Relaxed structures: CaAl2Se4

The outermost plane of Se on both faces of a (100) film of CaAl2Se4 was replaced by S or Te. The film has 14 atoms in its cell. They relaxed, at the in-plane lattice that an earlier step gave it.

A (100) film of CaAl2Se4, about 7 Å thick (on the ordered crystal's own axes), relaxed in PBEsol (our DFT code):
14
Lattice="7.4444 0 0 0 6.1374 0 0 0 19.3364" pbc="T T F"
Se 1.451 1.623 6.454
Se 5.993 4.515 6.454
Al 0 0 7.496
Al 0 3.069 7.674
Ca 3.722 3.069 8.142
Se 6.125 1.467 8.913
Se 1.32 4.67 8.913
Se 2.403 1.602 10.423
Se 5.042 4.536 10.423
Ca 0 0 11.195
Al 3.722 0 11.662
Al 3.722 3.069 11.841
Se 5.173 1.446 12.883
Se 2.271 4.691 12.883

A (100) film of CaAl2Se4, about 7 Å thick (on the ordered crystal's own axes), relaxed in r2SCAN (VASP):
14
Lattice="7.4444 0 0 0 6.1374 0 0 0 19.3364" pbc="T T F"
Se 1.45 1.615 6.387
Se 5.994 4.523 6.387
Al 0 0 7.426
Al 0 3.069 7.588
Ca 3.722 3.069 8.13
Se 6.147 1.471 8.843
Se 1.297 4.667 8.843
Se 2.425 1.598 10.494
Se 5.019 4.54 10.494
Ca 0 0 11.207
Al 3.722 0 11.749
Al 3.722 3.069 11.91
Se 5.173 1.454 12.949
Se 2.272 4.684 12.949

A (100) film of CaAl2Se4, about 7 Å thick (on the ordered crystal's own axes), with S for the outermost Se, relaxed in PBEsol (our DFT code):
14
Lattice="7.4444 0 0 0 6.1374 0 0 0 19.4296" pbc="T T F"
S 1.342 1.622 6.665
S 6.102 4.515 6.665
Al 0 0 7.558
Al 0 3.069 7.752
Ca 3.722 3.069 8.189
Se 6.092 1.461 8.959
Se 1.352 4.677 8.959
Se 2.37 1.608 10.47
Se 5.074 4.529 10.47
Ca 0 0 11.241
Al 3.722 0 11.678
Al 3.722 3.069 11.872
S 5.064 1.446 12.765
S 2.38 4.691 12.765

A (100) film of CaAl2Se4, about 7 Å thick (on the ordered crystal's own axes), with S for the outermost Se, relaxed in r2SCAN (VASP):
14
Lattice="7.4444 0 0 0 6.1374 0 0 0 19.4296" pbc="T T F"
S 1.333 1.615 6.595
S 6.111 4.523 6.595
Al 0 0 7.492
Al 0 3.069 7.668
Ca 3.722 3.069 8.176
Se 6.113 1.465 8.892
Se 1.332 4.673 8.892
Se 2.39 1.604 10.538
Se 5.054 4.533 10.538
Ca 0 0 11.254
Al 3.722 0 11.762
Al 3.722 3.069 11.938
S 5.056 1.454 12.834
S 2.389 4.684 12.834

A (100) film of CaAl2Se4, about 7 Å thick (on the ordered crystal's own axes), with Te for the outermost Se, relaxed in PBEsol (our DFT code):
14
Lattice="7.4444 0 0 0 6.1374 0 0 0 19.4296" pbc="T T F"
Te 1.626 1.607 6.213
Te 5.818 4.53 6.213
Al 0 0 7.484
Al 0 3.069 7.628
Ca 3.722 3.069 8.237
Se 6.176 1.482 8.932
Se 1.269 4.655 8.932
Se 2.453 1.587 10.497
Se 4.991 4.551 10.497
Ca 0 0 11.192
Al 3.722 0 11.802
Al 3.722 3.069 11.946
Te 5.348 1.461 13.217
Te 2.096 4.676 13.217

A (100) film of CaAl2Se4, about 7 Å thick (on the ordered crystal's own axes), with Te for the outermost Se, relaxed in r2SCAN (VASP):
14
Lattice="7.4444 0 0 0 6.1374 0 0 0 19.4296" pbc="T T F"
Te 1.64 1.6 6.139
Te 5.804 4.538 6.139
Al 0 0 7.405
Al 0 3.069 7.533
Ca 3.722 3.069 8.235
Se 6.204 1.486 8.856
Se 1.241 4.652 8.856
Se 2.481 1.583 10.574
Se 4.963 4.554 10.574
Ca 0 0 11.195
Al 3.722 0 11.896
Al 3.722 3.069 12.024
Te 5.362 1.469 13.291
Te 2.082 4.668 13.291
